Relaxed structures: HZnOF

In HZnOF, one Zn atom in 8 was replaced by Al or Hg. All runs used one cell of 32 atoms, in which the atoms and the lattice relaxed.

HZnOF (Pnma), relaxed in r2SCAN:
{"group": "Pnma", "cell": {"a": 10.31, "b": 3.127, "c": 4.631}, "sites": [["F", "4c", 0.1993, 0.75, 0.2814], ["H", "4c", 0.0789, 0.75, 0.5885], ["O", "4c", 0.0539, 0.75, 0.7901], ["Zn", "4c", 0.1286, 0.25, 0.0155]]}

HZnOF (Pnma), relaxed in PBEsol:
{"group": "Pnma", "cell": {"a": 10.3, "b": 3.134, "c": 4.638}, "sites": [["F", "4c", 0.1944, 0.75, 0.3027], ["H", "4c", 0.0894, 0.75, 0.5963], ["O", "4c", 0.0591, 0.75, 0.7982], ["Zn", "4c", 0.1268, 0.25, 0.0263]]}

HZnOF (Pnma), relaxed in r2SCAN+SOC:
{"group": "Pnma", "cell": {"a": 10.31, "b": 3.127, "c": 4.631}, "sites": [["F", "4c", 0.1993, 0.75, 0.2813], ["H", "4c", 0.0788, 0.75, 0.5885], ["O", "4c", 0.0539, 0.75, 0.7901], ["Zn", "4c", 0.1286, 0.25, 0.0154]]}

HZnOF (Pnma), relaxed in LC-ωPBE+SOC:
{"group": "Pnma", "cell": {"a": 10.305, "b": 3.129, "c": 4.682}, "sites": [["F", "4c", 0.1981, 0.75, 0.2856], ["H", "4c", 0.0812, 0.75, 0.5963], ["O", "4c", 0.0558, 0.75, 0.7949], ["Zn", "4c", 0.1279, 0.25, 0.0181]]}

Al substituting for Zn in HZnOF (Pnma), 1 in 8, relaxed in r2SCAN (doubtful):
32
Lattice="0.0505 3.1371 4.6816 0.0505 -3.1371 4.6816 10.3542 0 0.1114" pbc="T T T"
F 1.927 -0.529 1.252
O 4.661 0.784 1.448
H 9.676 0.784 1.94
Zn 6.575 0.784 2.346
Zn 3.896 -0.748 2.524
H 0.937 -0.889 2.798
O 5.787 -0.781 3.397
F 8.447 0.784 3.352
O 0.67 -0.923 3.731
O 0.67 2.491 3.731
F 2.915 -2.353 3.829
F 3.114 0.784 3.755
H 6.032 -0.784 4.336
H 6.032 2.352 4.336
Zn 9.031 -0.785 4.643
Zn 9.031 2.354 4.643
Zn 1.345 0.784 4.742
Al 1.349 -2.353 4.789
H 4.466 -2.353 5.192
H 4.32 0.784 5.258
O 9.968 -2.353 5.682
O 9.85 0.784 5.679
F 7.326 -0.777 5.771
F 7.326 2.346 5.771
F 1.978 -1.04 5.934
O 4.579 0.784 6.195
H 9.597 0.784 6.618
Zn 6.585 0.784 7.029
Zn 3.947 -0.82 7.206
H 0.987 -0.68 7.48
O 5.837 -0.787 8.078
F 8.423 0.784 8.108

Al substituting for Zn in HZnOF (Pnma), 1 in 8, relaxed in PBEsol:
32
Lattice="0.0848 3.1318 4.7053 0.0848 -3.1318 4.7053 10.4049 0 0.1873" pbc="T T T"
F 1.835 -0.541 1.329
O 4.629 0.783 1.582
H 9.591 0.783 1.956
Zn 6.623 0.783 2.34
Zn 4.001 -0.75 2.71
H 1.051 -0.86 2.812
F 8.567 0.783 3.312
O 5.923 -0.78 3.428
O 0.756 -0.916 3.756
O 0.756 2.482 3.756
F 3.019 -2.349 4.021
F 3.223 0.783 3.973
H 6.244 -0.785 4.365
H 6.244 2.351 4.365
Zn 9.137 -0.788 4.649
Zn 9.137 2.354 4.649
Zn 1.344 0.783 4.782
Al 1.36 -2.349 4.857
H 4.361 -2.349 5.369
H 4.255 0.783 5.431
O 9.985 -2.349 5.719
F 7.351 -0.781 5.729
O 9.871 0.783 5.706
F 7.351 2.347 5.729
F 1.92 -1.025 6.035
O 4.6 0.783 6.36
H 9.574 0.783 6.652
Zn 6.668 0.783 7.047
Zn 4.086 -0.816 7.415
H 1.136 -0.706 7.517
O 6.008 -0.786 8.133
F 8.586 0.783 8.082

Al substituting for Zn in HZnOF (Pnma), 1 in 8, relaxed in r2SCAN+SOC:
32
Lattice="0.0506 3.1374 4.6803 0.0506 -3.1374 4.6803 10.3543 0 0.1114" pbc="T T T"
F 1.928 -0.528 1.252
O 4.662 0.784 1.445
H 9.677 0.784 1.941
Zn 6.575 0.784 2.345
Zn 3.895 -0.748 2.521
H 0.936 -0.888 2.798
O 5.785 -0.781 3.395
F 8.446 0.784 3.352
O 0.67 -0.923 3.731
O 0.67 2.491 3.731
F 2.914 -2.353 3.827
F 3.113 0.784 3.752
H 6.03 -0.783 4.335
H 6.03 2.351 4.335
Zn 9.032 -0.785 4.644
Zn 9.032 2.354 4.644
Zn 1.345 0.784 4.741
Al 1.349 -2.353 4.788
H 4.468 -2.353 5.188
H 4.322 0.784 5.254
O 9.969 -2.353 5.682
O 9.852 0.784 5.679
F 7.327 -0.776 5.77
F 7.327 2.344 5.77
F 1.979 -1.041 5.933
O 4.579 0.784 6.193
H 9.598 0.784 6.618
Zn 6.585 0.784 7.028
Zn 3.946 -0.821 7.201
H 0.987 -0.681 7.478
O 5.836 -0.788 8.076
F 8.422 0.784 8.108

Al substituting for Zn in HZnOF (Pnma), 1 in 8, relaxed in HSE06:
32
Lattice="0.0966 3.148 4.7927 0.0966 -3.148 4.7927 10.4636 0 0.2147" pbc="T T T"
F 1.84 -0.531 1.287
O 4.678 0.787 1.649
H 9.719 0.787 1.967
Zn 6.693 0.787 2.418
Zn 4.03 -0.754 2.772
H 1.019 -0.897 2.893
F 8.588 0.787 3.446
O 5.953 -0.785 3.504
O 0.757 -0.93 3.825
O 0.757 2.504 3.825
F 3.235 0.787 4.002
F 3.013 -2.361 4.06
H 6.231 -0.788 4.432
H 6.231 2.362 4.432
Zn 9.181 -0.792 4.764
Zn 1.375 0.787 4.848
Zn 9.181 2.366 4.764
Al 1.381 -2.361 4.926
H 4.456 -2.361 5.531
H 4.343 0.787 5.594
O 10.063 -2.361 5.824
O 9.953 0.787 5.81
F 7.43 -0.785 5.91
F 7.43 2.359 5.91
F 1.937 -1.043 6.08
O 4.655 0.787 6.511
H 9.705 0.787 6.746
Zn 6.757 0.787 7.218
Zn 4.126 -0.82 7.564
H 1.116 -0.677 7.686
O 6.05 -0.789 8.297
F 8.622 0.787 8.307

Hg substituting for Zn in HZnOF (Pnma), 1 in 8, relaxed in r2SCAN:
32
Lattice="-0.026 3.1907 4.6607 -0.026 -3.1907 4.6607 10.4813 0 -0.0578" pbc="T T T"
O 4.655 0.798 1.347
H 9.463 0.798 1.867
Zn 6.58 0.798 2.192
Zn 3.968 -0.81 2.37
H 0.742 -0.776 2.753
O 5.847 -0.791 3.231
F 8.319 0.798 3.327
F 3.423 -2.393 3.616
F 3.115 0.798 3.591
O 0.442 -0.68 3.669
O 0.442 2.275 3.669
H 6.096 -0.781 4.167
H 6.096 2.376 4.167
Zn 9.056 -0.783 4.544
Zn 9.056 2.378 4.544
Zn 1.314 0.798 4.731
Hg 1.419 -2.393 4.809
H 4.44 0.798 5.029
H 4.42 -2.393 5.059
O 9.684 -2.393 5.589
F 7.267 -0.8 5.616
O 9.848 0.798 5.575
F 7.267 2.395 5.616
O 4.706 0.798 5.959
F 2.102 -0.574 6.102
F 2.102 2.17 6.102
H 9.575 0.798 6.504
Zn 6.572 0.798 6.862
Zn 3.942 -0.785 7.03
H 0.716 -0.819 7.414
O 5.821 -0.804 7.892
F 8.344 0.798 7.929

Hg substituting for Zn in HZnOF (Pnma), 1 in 8, relaxed in PBEsol:
32
Lattice="-0.0242 3.1962 4.6781 -0.0242 -3.1962 4.6781 10.4544 0 -0.0541" pbc="T T T"
O 4.581 0.799 1.401
F 2.067 -1.018 1.559
H 9.323 0.799 1.824
Zn 6.539 0.799 2.15
Zn 3.973 -0.816 2.434
H 0.893 -0.796 2.823
O 5.887 -0.796 3.199
F 8.354 0.799 3.232
F 3.447 -2.397 3.718
O 0.512 -0.686 3.728
F 3.169 0.799 3.724
O 0.512 2.284 3.728
H 6.189 -0.789 4.141
H 6.189 2.387 4.141
Zn 9.055 -0.784 4.506
Zn 9.055 2.382 4.506
Zn 1.294 0.799 4.818
Hg 1.393 -2.397 4.91
H 4.305 -2.397 5.12
H 4.297 0.799 5.091
F 7.194 -0.8 5.531
F 7.194 2.398 5.531
O 9.594 -2.397 5.557
O 9.769 0.799 5.552
O 4.631 0.799 6.021
F 2.043 -0.58 6.237
H 9.443 0.799 6.485
Zn 6.539 0.799 6.829
Zn 3.949 -0.783 7.112
H 0.869 -0.802 7.501
F 8.378 0.799 7.85
O 5.863 -0.802 7.877

Hg substituting for Zn in HZnOF (Pnma), 1 in 8, relaxed in r2SCAN+SOC:
32
Lattice="-0.0262 3.1903 4.6602 -0.0262 -3.1903 4.6602 10.4814 0 -0.0583" pbc="T T T"
O 4.656 0.798 1.347
H 9.466 0.798 1.866
Zn 6.58 0.798 2.192
Zn 3.967 -0.809 2.369
H 0.744 -0.772 2.753
O 5.847 -0.791 3.231
F 8.319 0.798 3.326
F 3.424 -2.393 3.616
F 3.116 0.798 3.592
O 0.443 -0.678 3.668
O 0.443 2.274 3.668
H 6.096 -0.781 4.167
H 6.096 2.376 4.167
Zn 9.056 -0.782 4.544
Zn 9.056 2.378 4.544
Zn 1.315 0.798 4.734
Hg 1.416 -2.393 4.799
H 4.438 0.798 5.029
H 4.419 -2.393 5.058
O 9.684 -2.393 5.587
F 7.267 -0.8 5.616
O 9.849 0.798 5.574
F 7.267 2.395 5.616
O 4.705 0.798 5.959
F 2.101 -0.577 6.102
F 2.101 2.172 6.102
H 9.575 0.798 6.504
Zn 6.571 0.798 6.862
Zn 3.941 -0.786 7.029
H 0.718 -0.823 7.413
O 5.82 -0.804 7.891
F 8.344 0.798 7.928

Hg substituting for Zn in HZnOF (Pnma), 1 in 8, relaxed in LC-ωPBE+SOC:
32
Lattice="-0.0306 3.1907 4.7154 -0.0306 -3.1907 4.7154 10.4731 0 -0.0688" pbc="T T T"
O 4.633 0.798 1.379
F 2.114 -0.993 1.457
H 9.428 0.798 1.834
Zn 6.566 0.798 2.205
Zn 3.968 -0.81 2.402
H 0.749 -0.739 2.824
O 5.857 -0.791 3.241
F 8.325 0.798 3.336
F 3.42 -2.393 3.67
O 0.466 -0.685 3.745
F 3.122 0.798 3.652
O 0.466 2.28 3.745
H 6.11 -0.784 4.174
H 6.11 2.379 4.174
Zn 9.053 -0.782 4.585
Zn 9.053 2.378 4.585
Hg 1.408 -2.393 4.838
Zn 1.298 0.798 4.817
H 4.396 -2.393 5.148
H 4.401 0.798 5.123
O 9.671 -2.393 5.621
O 9.814 0.798 5.619
F 7.247 -0.8 5.658
F 7.247 2.396 5.658
O 4.673 0.798 6.049
F 2.083 -0.602 6.173
H 9.535 0.798 6.544
Zn 6.553 0.798 6.927
Zn 3.937 -0.785 7.117
H 0.719 -0.856 7.54
O 5.826 -0.804 7.957
F 8.339 0.798 7.997

Hg substituting for Zn in HZnOF (Pnma), 1 in 8, relaxed in HSE06:
32
Lattice="-0.0285 3.2115 4.7412 -0.0285 -3.2115 4.7412 10.5204 0 -0.0643" pbc="T T T"
O 4.635 0.803 1.412
F 2.113 -1.005 1.501
H 9.45 0.803 1.815
Zn 6.597 0.803 2.195
Zn 3.981 -0.819 2.445
H 0.8 -0.763 2.875
O 5.899 -0.797 3.239
F 8.376 0.803 3.325
F 3.444 -2.409 3.717
F 3.153 0.803 3.709
O 0.489 -0.688 3.786
O 0.489 2.294 3.786
H 6.16 -0.789 4.169
H 6.16 2.395 4.169
Zn 9.089 -0.786 4.585
Zn 9.089 2.391 4.585
Hg 1.411 -2.409 4.912
Zn 1.315 0.803 4.867
H 4.389 -2.409 5.21
H 4.401 0.803 5.183
O 9.689 -2.409 5.627
O 9.845 0.803 5.627
F 7.268 -0.804 5.66
F 7.268 2.41 5.66
O 4.683 0.803 6.106
F 2.084 -0.6 6.242
H 9.558 0.803 6.549
Zn 6.59 0.803 6.942
Zn 3.953 -0.787 7.186
H 0.772 -0.843 7.616
O 5.871 -0.809 7.98
F 8.391 0.803 8.01
